Relaxed structures: Zr2Ti3Si4

In Zr2Ti3Si4, one Si atom in 16 (next to 1 Si, 5 Ti and 3 Zr) was replaced by Ga, Ge or In. All runs used one cell of 36 atoms, in which the atoms and the lattice relaxed.

Zr2Ti3Si4 (P21/c), relaxed in HSE06:
{"group": "P2_1/c", "cell": {"a": 6.801, "b": 6.788, "c": 6.61, "beta": 109.02}, "sites": [["Si", "4e", 0.0068, 0.1256, 0.6308], ["Si", "4e", 0.4213, 0.536, 0.6407], ["Ti", "2a", 0, 0, 0], ["Ti", "4e", 0.2483, 0.6769, 0.2537], ["Zr", "4e", 0.3088, 0.1719, 0.4353]]}

Zr2Ti3Si4 (P21/c), relaxed in HSE12:
{"group": "P2_1/c", "cell": {"a": 6.79, "b": 6.776, "c": 6.6, "beta": 109.0}, "sites": [["Si", "4e", 0.0067, 0.1256, 0.6308], ["Si", "4e", 0.4212, 0.536, 0.6406], ["Ti", "2a", 0, 0, 0], ["Ti", "4e", 0.2482, 0.6769, 0.2536], ["Zr", "4e", 0.3088, 0.1718, 0.4353]]}

Ga substituting for Si (next to 1 Si, 5 Ti and 3 Zr) in Zr2Ti3Si4 (P21/c), 1 in 16, relaxed in r2SCAN:
36
Lattice="4.6585 0.0051 6.2831 -2.1698 6.8387 6.2879 -2.1741 -6.8328 6.2801" pbc="T T T"
Si -1.32 -0.854 3.967
Ti 0.06 1.216 4.733
Si 2.088 -0.244 5.403
Zr 0.105 -2.237 5.857
Ti -2.169 6.832 6.288
Zr 2.397 2.227 6.692
Ga -2.406 -2.534 7.115
Si -2.41 4.278 7.105
Si 0.397 0.245 7.158
Ti 2.423 -1.207 7.836
Ti -1.02 -4.656 7.879
Ti -1.026 2.211 7.881
Si 0.989 -3.169 8.522
Si 1.005 3.665 8.543
Si 3.805 0.864 8.605
Zr -0.995 -1.15 9.037
Zr -1.01 5.663 9.015
Ti 3.56 3.415 9.455
Zr 1.323 -5.654 9.832
Zr 1.326 1.181 9.841
Si -3.492 -0.851 10.246
Si -0.69 -3.657 10.301
Si -0.68 3.173 10.304
Ti 1.34 -2.2 10.931
Ti -2.112 1.216 11.024
Ti 1.343 4.637 10.973
Si 2.72 -4.272 11.743
Si -0.079 -0.244 11.691
Si 2.722 2.571 11.755
Zr -2.097 -2.236 12.156
Ti 2.487 0.045 12.559
Zr 0.241 2.243 12.98
Si -1.771 0.248 13.447
Ti 0.229 -1.184 14.135
Si 1.641 0.864 14.894
Ti 1.402 3.427 15.708

Ga substituting for Si (next to 1 Si, 5 Ti and 3 Zr) in Zr2Ti3Si4 (P21/c), 1 in 16, relaxed in PBEsol:
36
Lattice="4.6168 0.0053 6.2347 -2.1615 6.7895 6.2481 -2.1663 -6.7836 6.24" pbc="T T T"
Si -1.313 -0.854 3.947
Ti 0.054 1.206 4.703
Si 2.07 -0.243 5.358
Zr 0.099 -2.225 5.821
Ti -2.161 6.784 6.248
Zr 2.368 2.216 6.639
Ga -2.393 -2.509 7.074
Si 0.381 0.244 7.114
Si -2.398 4.253 7.065
Ti -1.023 -4.62 7.827
Ti 2.396 -1.196 7.778
Ti -1.028 2.197 7.83
Si 0.974 -3.143 8.459
Si 3.764 0.865 8.537
Si 0.991 3.641 8.479
Zr -0.996 -1.138 8.982
Zr -1.011 5.626 8.96
Ti 3.522 3.392 9.385
Zr 1.298 -5.616 9.758
Zr 1.301 1.169 9.768
Si -0.703 -3.633 10.236
Si -3.476 -0.852 10.186
Si -0.691 3.148 10.239
Ti 1.317 -2.187 10.856
Ti 1.32 4.602 10.896
Ti -2.11 1.206 10.953
Si -0.088 -0.244 11.609
Si 2.682 -4.247 11.655
Si 2.685 2.547 11.667
Zr -2.093 -2.224 12.082
Ti 2.454 0.043 12.471
Zr 0.22 2.231 12.887
Si -1.78 0.248 13.362
Ti 0.21 -1.174 14.038
Si 1.608 0.865 14.785
Ti 1.372 3.403 15.6

Ga substituting for Si (next to 1 Si, 5 Ti and 3 Zr) in Zr2Ti3Si4 (P21/c), 1 in 16, relaxed in HSE06:
36
Lattice="4.6411 0.0058 6.2574 -2.1633 6.8132 6.2642 -2.1679 -6.8063 6.2551" pbc="T T T"
Si -1.315 -0.853 3.958
Ti 0.059 1.211 4.712
Si 2.082 -0.243 5.38
Zr 0.109 -2.23 5.836
Ti -2.162 6.805 6.264
Zr 2.384 2.221 6.661
Ga -2.397 -2.518 7.092
Si 0.392 0.245 7.131
Si -2.403 4.266 7.082
Ti -1.018 -4.64 7.847
Ti 2.412 -1.201 7.807
Ti -1.025 2.204 7.849
Si 0.985 -3.157 8.483
Si 1.003 3.653 8.505
Si 3.789 0.865 8.565
Zr -0.99 -1.14 9.007
Zr -1.007 5.644 8.984
Ti 3.544 3.403 9.419
Zr 1.314 -5.634 9.788
Zr 1.317 1.174 9.799
Si -3.481 -0.85 10.21
Si -0.693 -3.642 10.265
Si -0.682 3.16 10.265
Ti 1.335 -2.191 10.884
Ti 1.337 4.62 10.931
Ti -2.107 1.211 10.981
Si -0.077 -0.244 11.643
Si 2.708 -4.259 11.69
Si 2.709 2.559 11.705
Zr -2.09 -2.227 12.112
Ti 2.477 0.05 12.509
Zr 0.236 2.236 12.926
Si -1.77 0.25 13.399
Ti 0.223 -1.175 14.082
Si 1.633 0.865 14.831
Ti 1.394 3.416 15.645

Ga substituting for Si (next to 1 Si, 5 Ti and 3 Zr) in Zr2Ti3Si4 (P21/c), 1 in 16, relaxed in HSE12:
36
Lattice="4.6343 0.0059 6.2477 -2.1596 6.802 6.2543 -2.1643 -6.7949 6.2449" pbc="T T T"
Si -1.313 -0.851 3.952
Ti 0.06 1.209 4.703
Si 2.08 -0.243 5.373
Zr 0.11 -2.227 5.826
Ti -2.16 0.046 6.241
Ti -2.159 6.793 6.254
Zr 2.38 2.218 6.651
Ga -2.394 -2.514 7.08
Si 0.392 0.245 7.118
Si -2.4 4.258 7.071
Ti -1.016 -4.632 7.835
Ti 2.408 -1.199 7.797
Ti -1.023 2.201 7.836
Si 0.984 -3.152 8.47
Si 1.002 3.647 8.493
Si 3.785 0.864 8.551
Zr -0.988 -1.137 8.992
Zr -1.004 5.635 8.969
Ti 3.539 3.397 9.405
Zr 1.312 -5.625 9.772
Zr 1.314 1.172 9.784
Si -0.691 -3.635 10.248
Si -3.476 -0.848 10.194
Si -0.681 3.155 10.247
Ti 1.334 -2.187 10.866
Ti 1.336 4.612 10.915
Ti -2.104 1.209 10.964
Si -0.076 -0.244 11.625
Si 2.705 -4.251 11.671
Si 2.706 2.554 11.686
Zr -2.087 -2.223 12.093
Zr 0.236 2.232 12.905
Si -1.767 0.25 13.377
Ti 0.223 -1.172 14.061
Si 1.632 0.864 14.808
Ti 1.393 3.411 15.62

Ge substituting for Si (next to 1 Si, 5 Ti and 3 Zr) in Zr2Ti3Si4 (P21/c), 1 in 16, relaxed in r2SCAN:
36
Lattice="4.6626 0.0026 6.2843 -2.1677 6.8281 6.2835 -2.1677 -6.8228 6.2778" pbc="T T T"
Ti -0.001 -0.002 0.001
Si -1.319 -0.852 3.96
Ti 0.062 1.211 4.735
Si 2.087 -0.246 5.402
Zr 0.095 -2.235 5.861
Zr 2.407 2.228 6.69
Ge -2.407 -2.535 7.111
Si -2.406 4.271 7.1
Si 0.405 0.247 7.16
Ti 2.43 -1.205 7.831
Ti -1.017 -4.631 7.874
Ti -1.022 2.207 7.877
Si 1.002 -3.167 8.535
Si 1.004 3.659 8.541
Si 3.814 0.859 8.607
Zr -0.987 -1.154 9.034
Zr -1.006 5.654 9.013
Ti 3.579 -3.407 9.422
Ti 3.571 3.41 9.444
Zr 1.327 -5.65 9.827
Zr 1.333 1.18 9.837
Si -3.488 -0.849 10.241
Si -0.677 -3.654 10.301
Si -0.674 3.17 10.302
Ti 1.35 -2.2 10.948
Ti -2.099 1.211 11.015
Ti 1.35 4.626 10.969
Si 2.734 -4.283 11.727
Si -0.076 -0.243 11.685
Si 2.731 2.564 11.752
Zr -2.087 -2.233 12.153
Ti 2.495 0.026 12.56
Zr 0.248 2.241 12.974
Si -1.764 0.25 13.441
Ti 0.242 -1.188 14.126
Si 1.649 0.862 14.889

Ge substituting for Si (next to 1 Si, 5 Ti and 3 Zr) in Zr2Ti3Si4 (P21/c), 1 in 16, relaxed in PBEsol:
36
Lattice="4.6207 0.0025 6.236 -2.1597 6.7788 6.2437 -2.1598 -6.7738 6.2382" pbc="T T T"
Ti -0.001 -0.001 0.001
Si -1.312 -0.853 3.94
Ti 0.055 1.201 4.704
Si 2.07 -0.245 5.358
Zr 0.088 -2.224 5.827
Zr 2.38 2.217 6.637
Ge -2.395 -2.511 7.07
Si 0.389 0.246 7.116
Si -2.395 4.246 7.06
Ti -1.02 -4.596 7.822
Ti 2.403 -1.195 7.774
Ti -1.024 2.192 7.826
Si 0.989 -3.143 8.471
Si 3.773 0.859 8.539
Si 0.991 3.634 8.478
Zr -0.99 -1.144 8.977
Zr -1.007 5.617 8.958
Ti 3.541 -3.383 9.354
Ti 3.534 3.387 9.374
Zr 1.302 -5.613 9.754
Zr 1.308 1.167 9.764
Si -0.69 -3.63 10.237
Si -3.472 -0.849 10.182
Si -0.686 3.146 10.238
Ti 1.326 -2.187 10.873
Ti -2.098 1.2 10.944
Ti 1.326 4.591 10.893
Si 2.696 -4.259 11.64
Si -0.085 -0.242 11.602
Si 2.694 2.54 11.664
Zr -2.084 -2.221 12.078
Ti 2.462 0.024 12.472
Zr 0.227 2.229 12.881
Si -1.772 0.249 13.356
Ti 0.224 -1.179 14.029
Si 1.615 0.862 14.782

Ge substituting for Si (next to 1 Si, 5 Ti and 3 Zr) in Zr2Ti3Si4 (P21/c), 1 in 16, relaxed in HSE06:
36
Lattice="4.6459 0.0024 6.2592 -2.1602 6.7997 6.2584 -2.1601 -6.7947 6.253" pbc="T T T"
Ti 0 -0.002 0.001
Si -1.314 -0.852 3.949
Ti 0.061 1.205 4.715
Si 2.082 -0.246 5.378
Zr 0.097 -2.228 5.842
Zr 2.397 2.221 6.659
Ge -2.398 -2.522 7.086
Si 0.402 0.246 7.134
Si -2.398 4.256 7.076
Ti -1.014 -4.612 7.842
Ti 2.422 -1.199 7.802
Ti -1.019 2.198 7.844
Si 1.001 -3.154 8.498
Si 1.003 3.644 8.504
Si 3.8 0.858 8.568
Zr -0.982 -1.148 9.001
Zr -1.001 5.632 8.981
Ti 3.566 -3.393 9.384
Ti 3.558 3.396 9.407
Zr 1.319 -5.629 9.785
Zr 1.325 1.173 9.794
Si -3.475 -0.848 10.205
Si -0.677 -3.639 10.263
Si -0.674 3.156 10.264
Ti 1.345 -2.192 10.905
Ti 1.345 4.605 10.926
Ti -2.093 1.204 10.971
Si -0.073 -0.242 11.636
Si 2.724 -4.269 11.676
Si 2.721 2.55 11.701
Zr -2.078 -2.226 12.108
Ti 2.486 0.026 12.509
Zr 0.244 2.233 12.918
Si -1.76 0.249 13.39
Ti 0.241 -1.182 14.071
Si 1.642 0.861 14.826

Ge substituting for Si (next to 1 Si, 5 Ti and 3 Zr) in Zr2Ti3Si4 (P21/c), 1 in 16, relaxed in HSE12:
36
Lattice="4.6395 0.0024 6.2501 -2.1561 6.7877 6.2484 -2.1559 -6.7829 6.2432" pbc="T T T"
Ti 0 -0.002 0.001
Si -1.312 -0.85 3.942
Ti 0.061 1.202 4.707
Si 2.08 -0.246 5.371
Zr 0.098 -2.224 5.833
Zr 2.394 2.217 6.649
Ge -2.394 -2.518 7.075
Si 0.402 0.246 7.123
Si -2.394 4.248 7.065
Ti -1.012 -4.603 7.83
Ti 2.419 -1.196 7.791
Ti -1.017 2.195 7.832
Si 1.001 -3.149 8.486
Si 1.003 3.638 8.492
Si 3.796 0.856 8.555
Zr -0.979 -1.146 8.987
Zr -0.998 5.623 8.967
Ti 3.561 -3.387 9.37
Ti 3.554 3.39 9.393
Zr 1.318 -5.62 9.77
Zr 1.324 1.171 9.779
Si -0.675 -3.633 10.246
Si -3.469 -0.846 10.189
Si -0.672 3.15 10.247
Ti 1.345 -2.189 10.889
Ti 1.345 4.596 10.91
Ti -2.088 1.202 10.954
Si -0.071 -0.242 11.618
Si 2.722 -4.261 11.659
Si 2.719 2.546 11.683
Zr -2.073 -2.222 12.09
Ti 2.484 0.026 12.49
Zr 0.245 2.229 12.898
Si -1.755 0.249 13.369
Ti 0.243 -1.18 14.05
Si 1.642 0.859 14.803

In substituting for Si (next to 1 Si, 5 Ti and 3 Zr) in Zr2Ti3Si4 (P21/c), 1 in 16, relaxed in r2SCAN:
36
Lattice="4.6661 0.0168 6.3086 -2.1772 6.8865 6.3291 -2.1849 -6.8605 6.2983" pbc="T T T"
Si -1.319 -0.849 3.99
Ti 0.056 1.231 4.754
Si 2.094 -0.238 5.425
Zr 0.152 -2.235 5.847
Ti -2.171 0.112 6.294
Zr 2.38 2.214 6.717
Si -2.421 4.316 7.15
In -2.422 -2.501 7.156
Si 0.39 0.253 7.183
Ti -1.018 -4.717 7.912
Ti 2.42 -1.199 7.874
Ti -1.032 2.235 7.924
Si 0.974 -3.177 8.522
Si 3.803 0.882 8.644
Si 1.007 3.69 8.584
Zr -0.961 -1.088 9.14
Zr -1.016 5.71 9.062
Ti 3.541 3.436 9.551
Zr 1.304 -5.675 9.849
Zr 1.326 1.205 9.897
Si -0.709 -3.659 10.336
Si -3.501 -0.838 10.308
Si -0.679 3.2 10.347
Ti 1.337 -2.198 10.9
Ti 1.342 4.683 11.026
Ti -2.107 1.233 11.067
Si 2.72 -4.326 11.744
Si -0.066 -0.234 11.765
Si 2.721 2.616 11.825
Zr -2.104 -2.229 12.215
Ti 2.487 6.892 12.64
Zr 0.236 2.271 13.041
Si -1.797 0.269 13.491
Ti 0.144 -1.119 14.265
Si 1.638 0.897 14.965
Ti 1.397 3.473 15.777

In substituting for Si (next to 1 Si, 5 Ti and 3 Zr) in Zr2Ti3Si4 (P21/c), 1 in 16, relaxed in PBEsol:
36
Lattice="4.6242 0.017 6.2598 -2.1681 6.836 6.2882 -2.1768 -6.8107 6.2577" pbc="T T T"
Si -1.312 -0.85 3.97
Ti 0.049 1.221 4.723
Si 2.077 -0.237 5.38
Zr 0.146 -2.224 5.81
Ti -2.162 0.109 6.253
Zr 2.352 2.204 6.663
In -2.409 -2.479 7.113
Si 0.374 0.252 7.139
Si -2.408 4.291 7.108
Ti 2.394 -1.189 7.816
Ti -1.02 -4.68 7.859
Ti -1.032 2.219 7.871
Si 0.96 -3.151 8.458
Si 0.994 3.664 8.519
Si 3.761 0.883 8.576
Zr -1.016 5.671 9.006
Zr -0.963 -1.078 9.083
Ti 3.504 3.412 9.479
Zr 1.28 -5.636 9.776
Zr 1.302 1.193 9.823
Si -3.485 -0.838 10.248
Si -0.721 -3.635 10.269
Si -0.69 3.174 10.28
Ti 1.313 -2.185 10.826
Ti 1.318 4.647 10.947
Ti -2.105 1.223 10.996
Si 2.682 -4.299 11.656
Si -0.073 -0.233 11.683
Si 2.684 2.592 11.735
Zr -2.099 -2.218 12.139
Ti 2.454 6.843 12.551
Zr 0.216 2.259 12.946
Si -1.805 0.266 13.403
Ti 0.128 -1.11 14.166
Si 1.606 0.897 14.855
Ti 1.367 3.449 15.669

In substituting for Si (next to 1 Si, 5 Ti and 3 Zr) in Zr2Ti3Si4 (P21/c), 1 in 16, relaxed in HSE06:
36
Lattice="4.6488 0.0172 6.281 -2.1711 6.8598 6.3034 -2.1793 -6.8335 6.272" pbc="T T T"
Si -1.315 -0.848 3.98
Ti 0.056 1.227 4.731
Si 2.089 -0.238 5.401
Zr 0.155 -2.227 5.825
Ti -2.164 0.115 6.267
Zr 2.367 2.208 6.685
In -2.412 -2.488 7.128
Si -2.415 4.304 7.125
Si 0.385 0.254 7.154
Ti 2.407 -1.194 7.845
Ti -1.018 -4.699 7.881
Ti -1.032 2.226 7.89
Si 0.971 -3.165 8.48
Si 1.003 3.677 8.543
Si 3.787 0.882 8.601
Zr -1.012 5.691 9.028
Zr -0.959 -1.079 9.105
Ti 3.526 3.424 9.51
Zr 1.293 -5.656 9.803
Zr 1.316 1.197 9.852
Si -0.712 -3.644 10.299
Si -3.491 -0.837 10.27
Si -0.682 3.187 10.306
Ti 1.332 -2.189 10.85
Ti -2.103 1.227 11.022
Ti 1.336 4.665 10.979
Si 2.707 -4.312 11.689
Si -0.066 -0.235 11.713
Si 2.707 2.601 11.769
Zr -2.098 -2.22 12.169
Ti 2.476 6.864 12.586
Zr 0.231 2.262 12.982
Si -1.794 0.271 13.442
Ti 0.141 -1.114 14.208
Si 1.628 0.897 14.897
Ti 1.388 3.46 15.711

In substituting for Si (next to 1 Si, 5 Ti and 3 Zr) in Zr2Ti3Si4 (P21/c), 1 in 16, relaxed in HSE12:
36
Lattice="4.6423 0.0175 6.2706 -2.1676 6.8486 6.2929 -2.176 -6.8219 6.2611" pbc="T T T"
Si -1.313 -0.845 3.974
Ti 0.057 1.224 4.722
Si 2.086 -0.238 5.394
Zr 0.155 -2.223 5.815
Ti -2.16 0.116 6.257
Zr 2.364 2.205 6.674
In -2.409 -2.483 7.116
Si 0.385 0.254 7.141
Si -2.413 4.297 7.113
Ti 2.403 -1.191 7.834
Ti -1.017 -4.692 7.868
Ti -1.031 2.223 7.876
Si 0.969 -3.16 8.465
Si 1.001 3.671 8.528
Si 3.783 0.88 8.586
Zr -1.009 5.683 9.013
Zr -0.957 -1.076 9.089
Ti 3.522 3.42 9.494
Zr 1.29 -5.647 9.786
Zr 1.313 1.195 9.836
Si -0.71 -3.638 10.283
Si -3.486 -0.834 10.253
Si -0.68 3.181 10.288
Ti 1.333 -2.185 10.83
Ti -2.1 1.224 11.003
Ti 1.335 4.658 10.961
Si 2.704 -4.304 11.669
Si -0.066 -0.235 11.694
Si 2.704 2.597 11.749
Zr -2.095 -2.215 12.148
Ti 2.473 6.852 12.564
Zr 0.231 2.259 12.96
Si -1.79 0.272 13.42
Ti 0.141 -1.112 14.186
Si 1.627 0.895 14.872
Ti 1.387 3.455 15.685
